Computed properties of BaSr2Ti3O9 (Cmmm)

The starting structure is that of SrTiO3 (Pm-3m), with 1/3 of the Sr replaced by Ba in one ordered arrangement.

The geometry is from PBEsol (GPAW, 800 eV cutoff) under symmetry constraints. Values from the machine-learned potential MACE-MPA-0 follow a separate relaxation.

Computing times, on virtual CPUs of a shared server
Method | k-points | One run
PBEsol (GPAW) | 5×5×7 | 4.9 min on 8 CPUs
MACE-MPA-0 | n/a | 1 s on 1 CPU
One run is the wall time to compute the 15-atom cell from scratch, at fixed geometry with those k-points, plus any analysis of its bands, orbitals and charges, which differs between methods.

Orthorhombic, Cmmm (No. 65), with a = 5.558 Å, b = 16.651 Å, c = 3.926 Å
O 8q (0.254, 0.0851, 1/2), 4f (1/4, 1/4, 1/2), 4i (0, 0.1699, 0), 2b (0, 1/2, 0)
Ti 4j (0, 0.1682, 1/2), 2c (0, 1/2, 1/2)
Sr 4i (0, 0.3332, 0)
Ba 2a (0, 0, 0)

Ti has 6 O at 1.95 to 1.98 Å.

Property | PBEsol | MACE-MPA-0
Band gap (eV) | 1.81 | n/a
Formation energy (eV/atom) | −3.215 | −3.268
Volume per atom (Å³) | 12.11 | 12.54
Harmonic-mean electron mass (m_e) | 0.551 | n/a

In PBEsol the gap is indirect; the valence edge is mainly O p; the conduction edge is mainly Ti d.

At 0 K, MACE-MPA-0 finds it unstable, with imaginary vibration at the zone centre (down to 163i cm⁻¹).